Relaxed structures: CdS

The crystal structure of CdS was changed from wurtzite to NiAs type, zinc blende or rocksalt. The composition was held, and the atoms and the lattice relaxed within each structure's symmetry.

CdS (P63/mmc), relaxed in PBE (Quantum ESPRESSO):
{"group": "P6_3/mmc", "cell": {"a": 3.883, "c": 6.487}, "sites": [["Cd", "2a", 0, 0, 0], ["S", "2c", "1/3", "2/3", 0.25]]}
